Relaxed structures: V2Rh3

Hydrostatic pressure was applied to V2Rh3. The atoms and the lattice relaxed at each pressure.

V2Rh3 (Immm), relaxed in MS-B86bl (VASP):
{"group": "Immm", "cell": {"a": 2.725, "b": 3.58, "c": 13.902}, "sites": [["Rh", "2a", 0, 0, 0], ["Rh", "4i", 0, 0, 0.1941], ["V", "4i", 0, 0, 0.3948]]}

V2Rh3 (Immm), relaxed in HSE06 (our DFT code):
{"group": "Immm", "cell": {"a": 2.704, "b": 3.52, "c": 14.016}, "sites": [["Rh", "2a", 0, 0, 0], ["Rh", "4i", 0, 0, 0.1921], ["V", "4i", 0, 0, 0.3945]]}

V2Rh3 (Immm), relaxed in AM05 (SIESTA):
{"group": "Immm", "cell": {"a": 2.706, "b": 3.58, "c": 13.756}, "sites": [["Rh", "2a", 0, 0, 0], ["Rh", "4i", 0, 0, 0.1946], ["V", "4i", 0, 0, 0.3949]]}

V2Rh3 (Immm), at 4 GPa, relaxed in r2SCAN (our DFT code):
{"group": "Immm", "cell": {"a": 2.713, "b": 3.545, "c": 13.859}, "sites": [["Rh", "2a", 0, 0, 0], ["Rh", "4i", 0, 0, 0.1936], ["V", "4i", 0, 0, 0.3947]]}

V2Rh3 (Immm), at 4 GPa, relaxed in PBEsol (our DFT code):
{"group": "Immm", "cell": {"a": 2.69, "b": 3.563, "c": 13.686}, "sites": [["Rh", "2a", 0, 0, 0], ["Rh", "4i", 0, 0, 0.1945], ["V", "4i", 0, 0, 0.395]]}

V2Rh3 (Immm), at 4 GPa, relaxed in HSE06 (our DFT code):
{"group": "Immm", "cell": {"a": 2.69, "b": 3.508, "c": 13.927}, "sites": [["Rh", "2a", 0, 0, 0], ["Rh", "4i", 0, 0, 0.1925], ["V", "4i", 0, 0, 0.3946]]}

V2Rh3 (Immm), at 8 GPa, relaxed in r2SCAN (our DFT code):
{"group": "Immm", "cell": {"a": 2.699, "b": 3.532, "c": 13.779}, "sites": [["Rh", "2a", 0, 0, 0], ["Rh", "4i", 0, 0, 0.1938], ["V", "4i", 0, 0, 0.3949]]}

V2Rh3 (Immm), at 8 GPa, relaxed in PBEsol (our DFT code):
{"group": "Immm", "cell": {"a": 2.677, "b": 3.55, "c": 13.611}, "sites": [["Rh", "2a", 0, 0, 0], ["Rh", "4i", 0, 0, 0.1947], ["V", "4i", 0, 0, 0.3952]]}

V2Rh3 (Immm), at 8 GPa, relaxed in HSE06 (our DFT code):
{"group": "Immm", "cell": {"a": 2.678, "b": 3.496, "c": 13.846}, "sites": [["Rh", "2a", 0, 0, 0], ["Rh", "4i", 0, 0, 0.1927], ["V", "4i", 0, 0, 0.3947]]}

V2Rh3 (Immm), at 12 GPa, relaxed in r2SCAN (our DFT code):
{"group": "Immm", "cell": {"a": 2.686, "b": 3.521, "c": 13.706}, "sites": [["Rh", "2a", 0, 0, 0], ["Rh", "4i", 0, 0, 0.194], ["V", "4i", 0, 0, 0.395]]}

V2Rh3 (Immm), at 12 GPa, relaxed in PBEsol (our DFT code):
{"group": "Immm", "cell": {"a": 2.664, "b": 3.538, "c": 13.542}, "sites": [["Rh", "2a", 0, 0, 0], ["Rh", "4i", 0, 0, 0.1949], ["V", "4i", 0, 0, 0.3954]]}

V2Rh3 (Immm), at 12 GPa, relaxed in HSE06 (our DFT code):
{"group": "Immm", "cell": {"a": 2.666, "b": 3.486, "c": 13.772}, "sites": [["Rh", "2a", 0, 0, 0], ["Rh", "4i", 0, 0, 0.193], ["V", "4i", 0, 0, 0.3948]]}

V2Rh3 (Immm), at 16 GPa, relaxed in r2SCAN (our DFT code):
{"group": "Immm", "cell": {"a": 2.674, "b": 3.509, "c": 13.638}, "sites": [["Rh", "2a", 0, 0, 0], ["Rh", "4i", 0, 0, 0.1942], ["V", "4i", 0, 0, 0.3952]]}

V2Rh3 (Immm), at 16 GPa, relaxed in PBEsol (our DFT code):
{"group": "Immm", "cell": {"a": 2.652, "b": 3.526, "c": 13.477}, "sites": [["Rh", "2a", 0, 0, 0], ["Rh", "4i", 0, 0, 0.195], ["V", "4i", 0, 0, 0.3956]]}

V2Rh3 (Immm), at 16 GPa, relaxed in MS-B86bl (VASP):
{"group": "Immm", "cell": {"a": 2.67, "b": 3.533, "c": 13.591}, "sites": [["Rh", "2a", 0, 0, 0], ["Rh", "4i", 0, 0, 0.195], ["V", "4i", 0, 0, 0.3959]]}

V2Rh3 (Immm), at 16 GPa, relaxed in HSE06 (our DFT code):
{"group": "Immm", "cell": {"a": 2.655, "b": 3.475, "c": 13.702}, "sites": [["Rh", "2a", 0, 0, 0], ["Rh", "4i", 0, 0, 0.1932], ["V", "4i", 0, 0, 0.395]]}

V2Rh3 (Immm), at 16 GPa, relaxed in AM05 (SIESTA):
{"group": "Immm", "cell": {"a": 2.656, "b": 3.532, "c": 13.476}, "sites": [["Rh", "2a", 0, 0, 0], ["Rh", "4i", 0, 0, 0.1952], ["V", "4i", 0, 0, 0.3957]]}
